Crystal record: Pd2CuSn (P21/m)

This crystal was built from Ag2CuSn (P21/m; itself made from Ag3Sn by substitution) by replacing Ag by Pd.

Structure relaxed by PBEsol in the program GPAW. Relaxed separately: the machine-learned potential PET-MAD-S 1.6.

Computing times, on virtual CPUs of a shared server
Method | k-points | One run
PBEsol (GPAW) | 8×9×7 | 3.9 min on 8 CPUs
PET-MAD-S 1.6 | n/a | under 1 s on 1 CPU
One run is the wall time to compute the 8-atom cell from scratch, at fixed geometry with those k-points, plus any analysis of its bands, orbitals and charges, which differs between methods.

The density of states is a broadened average over interpolated bands, and can be 20% or more from the value at the Fermi level itself.

The crystal is monoclinic, P21/m (No. 11), with a = 4.943 Å, b = 4.474 Å, c = 5.489 Å, β = 92.7°. Its sites are Cu 2e (0.138, 1/4, 0.508); Pd 2e (0.354, 3/4, 0.297), 2e (0.173, 1/4, 0.012); Sn 2e (0.680, 1/4, 0.222).

Method | Formation energy (eV/atom) | Volume per atom (Å³) | Bulk modulus (GPa) | Density of states at E_F (states/eV per atom)
PBEsol | −0.397 | 15.16 | n/a | 0.35
PET-MAD-S 1.6 | −0.333 | 15.50 | 123 | n/a

It has no band gap in PBEsol.

At 0 K, PET-MAD-S 1.6 finds no imaginary vibration in a supercell of 64 atoms.